Relaxed structures: Nb2CuCS2

Hydrostatic pressure was applied to Nb2CuCS2. The atoms and the lattice relaxed at each pressure.

Nb2CuCS2 (P3m1), at 2.5 GPa, relaxed in r2SCAN:
{"group": "P3m1", "cell": {"a": 3.343, "c": 8.971}, "sites": [["C", "1a", 0, 0, 0.4526], ["Cu", "1b", "1/3", "2/3", 0.0005], ["Nb", "1b", "1/3", "2/3", 0.3306], ["Nb", "1c", "2/3", "1/3", 0.5791], ["S", "1b", "1/3", "2/3", 0.7589], ["S", "1c", "2/3", "1/3", 0.138]]}

Nb2CuCS2 (P3m1), at 2.5 GPa, relaxed in PBEsol:
{"group": "P3m1", "cell": {"a": 3.298, "c": 8.956}, "sites": [["C", "1a", 0, 0, 0.4527], ["Cu", "1b", "1/3", "2/3", 0.0005], ["Nb", "1b", "1/3", "2/3", 0.3292], ["Nb", "1c", "2/3", "1/3", 0.5798], ["S", "1b", "1/3", "2/3", 0.76], ["S", "1c", "2/3", "1/3", 0.1376]]}

Nb2CuCS2 (P3m1), at 5 GPa, relaxed in r2SCAN:
{"group": "P3m1", "cell": {"a": 3.325, "c": 8.941}, "sites": [["C", "1a", 0, 0, 0.4527], ["Cu", "1b", "1/3", "2/3", 0.0004], ["Nb", "1b", "1/3", "2/3", 0.3301], ["Nb", "1c", "2/3", "1/3", 0.5796], ["S", "1b", "1/3", "2/3", 0.7596], ["S", "1c", "2/3", "1/3", 0.1374]]}

Nb2CuCS2 (P3m1), at 5 GPa, relaxed in PBEsol:
{"group": "P3m1", "cell": {"a": 3.281, "c": 8.932}, "sites": [["C", "1a", 0, 0, 0.4528], ["Cu", "1b", "1/3", "2/3", 0.0003], ["Nb", "1b", "1/3", "2/3", 0.3287], ["Nb", "1c", "2/3", "1/3", 0.5802], ["S", "1b", "1/3", "2/3", 0.7607], ["S", "1c", "2/3", "1/3", 0.1371]]}

Nb2CuCS2 (P3m1), at 7.5 GPa, relaxed in r2SCAN:
{"group": "P3m1", "cell": {"a": 3.308, "c": 8.914}, "sites": [["C", "1a", 0, 0, 0.4527], ["Cu", "1b", "1/3", "2/3", 0.0004], ["Nb", "1b", "1/3", "2/3", 0.3295], ["Nb", "1c", "2/3", "1/3", 0.5801], ["S", "1b", "1/3", "2/3", 0.7603], ["S", "1c", "2/3", "1/3", 0.1369]]}

Nb2CuCS2 (P3m1), at 7.5 GPa, relaxed in PBEsol:
{"group": "P3m1", "cell": {"a": 3.265, "c": 8.91}, "sites": [["C", "1a", 0, 0, 0.4528], ["Cu", "1b", "1/3", "2/3", 0.0002], ["Nb", "1b", "1/3", "2/3", 0.3283], ["Nb", "1c", "2/3", "1/3", 0.5806], ["S", "1b", "1/3", "2/3", 0.7612], ["S", "1c", "2/3", "1/3", 0.1367]]}

Nb2CuCS2 (P3m1), at 10 GPa, relaxed in r2SCAN:
{"group": "P3m1", "cell": {"a": 3.293, "c": 8.89}, "sites": [["C", "1a", 0, 0, 0.4527], ["Cu", "1b", "1/3", "2/3", 0.0003], ["Nb", "1b", "1/3", "2/3", 0.329], ["Nb", "1c", "2/3", "1/3", 0.5805], ["S", "1b", "1/3", "2/3", 0.7609], ["S", "1c", "2/3", "1/3", 0.1364]]}

Nb2CuCS2 (P3m1), at 10 GPa, relaxed in PBEsol:
{"group": "P3m1", "cell": {"a": 3.249, "c": 8.891}, "sites": [["C", "1a", 0, 0, 0.4529], ["Cu", "1b", "1/3", "2/3", 0], ["Nb", "1b", "1/3", "2/3", 0.3279], ["Nb", "1c", "2/3", "1/3", 0.581], ["S", "1b", "1/3", "2/3", 0.7618], ["S", "1c", "2/3", "1/3", 0.1363]]}

Nb2CuCS2 (P3m1), at 10 GPa, relaxed in HSE06:
{"group": "P3m1", "cell": {"a": 3.271, "c": 8.943}, "sites": [["C", "1a", 0, 0, 0.4533], ["Cu", "1b", "1/3", "2/3", 0.9979], ["Nb", "1b", "1/3", "2/3", 0.3302], ["Nb", "1c", "2/3", "1/3", 0.579], ["S", "1b", "1/3", "2/3", 0.7578], ["S", "1c", "2/3", "1/3", 0.1417]]}
